Relaxed structures: TiSi

In TiSi, one Ti atom in 16 was replaced by Mn, Zr or W. All runs used one cell of 32 atoms, in which the atoms and the lattice relaxed.

Mn substituting for Ti in TiSi (Cmmm), 1 in 16, spin-polarized, relaxed in PBE:
{"group": "Fmmm", "cell": {"a": 8.401, "b": 14.527, "c": 15.191}, "sites": [["Mn", "4a", 0, 0, 0], ["Si", "16j", 0.25, 0.25, 0.1245], ["Si", "16m", 0, 0.1213, 0.1233], ["Si", "16m", 0, 0.1256, 0.3756], ["Si", "16n", 0.2463, 0, 0.1244], ["Ti", "4b", 0, 0, 0.5], ["Ti", "8c", 0, 0.25, 0.25], ["Ti", "8h", 0, 0.2479, 0.5], ["Ti", "8i", 0, 0, 0.2539], ["Ti", "16k", 0.25, 0.1244, 0.25], ["Ti", "16o", 0.2443, 0.1236, 0]]}

W substituting for Ti in TiSi (Cmmm), 1 in 16, relaxed in PBE:
{"group": "Fmmm", "cell": {"a": 8.521, "b": 14.431, "c": 15.214}, "sites": [["Si", "16j", 0.25, 0.25, 0.1246], ["Si", "16m", 0, 0.1241, 0.1253], ["Si", "16m", 0, 0.1251, 0.375], ["Si", "16n", 0.2485, 0, 0.3749], ["Ti", "4b", 0, 0, 0.5], ["Ti", "8c", 0, 0.25, 0.25], ["Ti", "8h", 0, 0.2492, 0], ["Ti", "8i", 0, 0, 0.2505], ["Ti", "16k", 0.25, 0.1247, 0.25], ["Ti", "16o", 0.2491, 0.1238, 0], ["W", "4a", 0, 0, 0]]}
